Hexagonal CsRb2Mn3F9 from first principles

The starting structure is that of CsMnF3 (P63/mmc), with the Cs on one of its sites replaced by Rb.

Method
VASP relaxed the atoms and the lattice in PBE+U, with PBE PAW potentials (F, Mn_pv, Rb_sv, Cs_sv), a 520 eV cutoff, Gaussian smearing of 0.05 eV, U = 3.9 eV on Mn d and 4×4×2 k-points along the computed cell's own vectors. r2SCAN was run once at that geometry, with no U, from the same starting spins. The spins are collinear and spin–orbit coupling is left out, so no moment has an orbital part. An atom's moment is the part within a sphere round it, so the atoms' moments needn't add up to the cell's. In a test, such moments on V to Ni lay typically 0.2 to 0.4 μB from measured ordered moments. In a test, a search of spin orders like the one below ended with antiparallel spins for three in four known antiferromagnets, and with parallel ones for seven in eight ferromagnets.

Computing times, on virtual CPUs of a shared server
Method | k-points | Work | Runs | Total CPU time
PBE+U (VASP) | 4×4×2 | 1 cell of 30 atoms, relaxed | 6 | 4.2 h
r2SCAN (VASP) | 4×4×2 | 1 cell of 30 atoms, fixed geometry | 1 | 86 min
A total includes any relaxation, mostly from another method's geometry, and further runs for band edges, spin states, other properties or references, whose cells and meshes can differ.

The PBE+U formation energy is against the pure elements, each relaxed by the same method but with no U on Mn. It includes the fitted corrections of Wang et al. (2021) that the Materials Project uses: −0.462 eV for each F and −1.668 eV for each Mn. In a test on known compounds, such values lay typically 0.05 eV per atom from measured enthalpies, and over 0.18 in one case of ten. It doesn't show whether the crystal is stable against other compounds.

Structure
The crystal is hexagonal (P63/mmc). Its 30-atom cell in POSCAR format:
CsRb2Mn3F9
1.0
6.2251 0 0
-3.1125 5.3911 0
0 0 15.2406
F Mn Rb Cs
18 6 4 2
Direct
0.1666 0.8334 0.5785
0.1666 0.3332 0.9215
0.6668 0.8334 0.9215
0.1666 0.8334 0.9215
0.8334 0.1666 0.4215
0.3332 0.1666 0.0785
0.0356 0.5178 0.75
0.5178 0.0356 0.25
0.5178 0.4822 0.25
0.4822 0.5178 0.75
0.4822 0.9644 0.75
0.9644 0.4822 0.25
0.6668 0.8334 0.5785
0.8334 0.6668 0.0785
0.8334 0.1666 0.0785
0.3332 0.1666 0.4215
0.1666 0.3332 0.5785
0.8334 0.6668 0.4215
0 0 0.5
0.6667 0.3333 0.1525
0.3333 0.6667 0.6525
0.3333 0.6667 0.8475
0.6667 0.3333 0.3475
0 0 0
0.6667 0.3333 0.5982
0.3333 0.6667 0.0982
0.3333 0.6667 0.4018
0.6667 0.3333 0.9018
0 0 0.75
0 0 0.25

Spin moments in μB, in the same order of atoms:
PBE+U: 0.00 0.00 0.00 0.00 0.00 0.00 0.00 0.00 0.00 0.00 0.00 0.00 0.00 0.00 0.00 0.00 0.00 0.00 4.66 4.66 −4.66 4.66 −4.66 −4.66 0.00 0.00 0.00 0.00 0.00 0.00
r2SCAN: 0.00 0.00 0.00 0.00 0.00 0.00 0.00 0.00 0.00 0.00 0.00 0.00 0.00 0.00 0.00 0.00 0.00 0.00 4.60 4.60 −4.60 4.60 −4.60 −4.60 0.00 0.00 0.00 0.00 0.00 0.00

Results
Net spin moment of the 30-atom cell: PBE+U gives 0.00 μB, r2SCAN gives 0.00 μB
Formation energy: PBE+U gives −3.012 eV/atom
Volume: PBE+U gives 17.05 Å³ per atom

In PBE+U the state given has antiparallel spins that cancel, and a gap at the computed k-points. Its spins started with sizes of 5 μB on Mn. The crystal was first relaxed from a start with parallel spins, and two other patterns of signs were then tried at that geometry. The lower lay 16 meV per atom of Mn below the first state, so it was relaxed in its turn and is the one given. The first had parallel spins, with a net moment of 30.00 μB for this cell. An order that wasn't tried may lie lower. The relaxation kept the symmetry of the atoms and their starting spins. Any distortions of under 0.02 Å were then averaged out.